Relaxed structures: CoSi

Films of CoSi with (110) faces were cut to different thicknesses. Each has the bulk's composition, and bare surfaces. The in-plane lattice was held at the bulk's, and all atoms relaxed.

The (110) surface of CoSi (Pm-3m), 7.8 Å film, spin-polarized, relaxed in PBEsol (GPAW):
8
Lattice="2.7615 0 0 0 3.9053 0 0 0 18.8397" pbc="T T F"
Si 1.381 0 6.404
Co 0 1.953 6.621
Si 1.381 1.953 8.427
Co 0 0 8.492
Co 0 1.953 10.348
Si 1.381 0 10.413
Co 0 0 12.219
Si 1.381 1.953 12.436

The (110) surface of CoSi (Pm-3m), 9.7 Å film, spin-polarized, relaxed in PBEsol (GPAW):
10
Lattice="2.7615 0 0 0 3.9053 0 0 0 20.7863" pbc="T T F"
Si 1.381 0 6.391
Co 0 1.953 6.613
Si 1.381 1.953 8.42
Co 0 0 8.5
Si 1.381 0 10.393
Co 0 1.953 10.393
Co 0 0 12.286
Si 1.381 1.953 12.366
Co 0 1.953 14.173
Si 1.381 0 14.395

The (110) surface of CoSi (Pm-3m), 11.7 Å film, spin-polarized, relaxed in PBEsol (GPAW):
12
Lattice="2.7615 0 0 0 3.9053 0 0 0 22.7329" pbc="T T F"
Si 1.381 0 6.389
Co 0 1.953 6.606
Si 1.381 1.953 8.412
Co 0 0 8.491
Si 1.381 0 10.389
Co 0 1.953 10.4
Co 0 0 12.333
Si 1.381 1.953 12.344
Co 0 1.953 14.242
Si 1.381 0 14.321
Co 0 0 16.127
Si 1.381 1.953 16.343
